Crystal record: Zr9WMn3Ni (P63/mmc)

The starting structure is that of Hf9W4Ni (P63/mmc), with the W on one of its sites replaced by Mn, and Hf replaced by Zr.

VASP relaxed the atoms and the lattice in PBE, with PBE PAW potentials (Mn_pv, Ni_pv, Zr_sv, W_sv), a 520 eV cutoff, Gaussian smearing of 0.1 eV and 4×4×3 k-points along the computed cell's own vectors. The spins are collinear and spin–orbit coupling is left out, so no moment has an orbital part. An atom's moment is the part within a sphere round it, so the atoms' moments needn't add up to the cell's.

Computing times, on virtual CPUs of a shared server
Method | k-points | Work | Runs | Total CPU time
PBE (VASP) | 4×4×3 | 1 cell of 28 atoms, relaxed | 4 | 7.3 h
A total includes any relaxation, mostly from another method's geometry, and further runs for band edges, spin states, other properties or references, whose cells and meshes can differ.

The PBE formation energy is against the pure elements, each relaxed by the same method, and has no fitted corrections. In a test on known compounds, such values lay typically 0.05 eV per atom from measured enthalpies, and over 0.18 in one case of ten. It doesn't show whether the crystal is stable against other compounds.

The crystal is hexagonal (P63/mmc). Its 28-atom cell in JSON:
{"lattice_angstrom": [[8.6862, 0.0, 0.0], [-4.3431, 7.5224, 0.0], [0.0, 0.0, 8.1253]], "species": ["Mn", "Mn", "Mn", "Mn", "Mn", "Mn", "Ni", "Ni", "Zr", "Zr", "Zr", "Zr", "Zr", "Zr", "Zr", "Zr", "Zr", "Zr", "Zr", "Zr", "Zr", "Zr", "Zr", "Zr", "Zr", "Zr", "W", "W"], "fractional": [[0.8956, 0.1044, 0.25], [0.8956, 0.7912, 0.25], [0.2088, 0.1044, 0.25], [0.1044, 0.8956, 0.75], [0.1044, 0.2088, 0.75], [0.7912, 0.8956, 0.75], [0.3333, 0.6667, 0.25], [0.6667, 0.3333, 0.75], [0.1955, 0.8045, 0.4449], [0.1955, 0.391, 0.4449], [0.609, 0.8045, 0.4449], [0.8045, 0.1955, 0.5551], [0.8045, 0.609, 0.5551], [0.391, 0.1955, 0.5551], [0.8045, 0.1955, 0.9449], [0.8045, 0.609, 0.9449], [0.391, 0.1955, 0.9449], [0.1955, 0.8045, 0.0551], [0.1955, 0.391, 0.0551], [0.609, 0.8045, 0.0551], [0.5421, 0.4579, 0.25], [0.5421, 0.0843, 0.25], [0.9157, 0.4579, 0.25], [0.4579, 0.5421, 0.75], [0.4579, 0.9157, 0.75], [0.0843, 0.5421, 0.75], [0.0, 0.0, 0.5], [0.0, 0.0, 0.0]]}

Spin moments in μB, in the same order of atoms:
PBE: 0.00 0.00 0.00 0.00 0.00 0.00 0.00 0.00 0.00 0.00 0.00 0.00 0.00 0.00 0.00 0.00 0.00 0.00 0.00 0.00 0.00 0.00 0.00 0.00 0.00 0.00 0.00 0.00

Property | Method and value
Net spin moment of the 28-atom cell | PBE gives 0.00 μB
Formation energy | PBE gives −0.114 eV/atom
Volume | PBE gives 18.96 Å³ per atom

In PBE the state given has no atom with a moment of 0.1 μB or more, and no gap or one of under 0.1 eV. Its spins started with sizes of 4 μB on Mn and 1.5 μB on Ni. The crystal was first relaxed from a start with parallel spins, and two other patterns of signs were then tried at that geometry. Both ended with much the same moments as the first. An order that wasn't tried may lie lower. The relaxation kept the symmetry of the atoms and their starting spins. Any distortions of under 0.02 Å were then averaged out.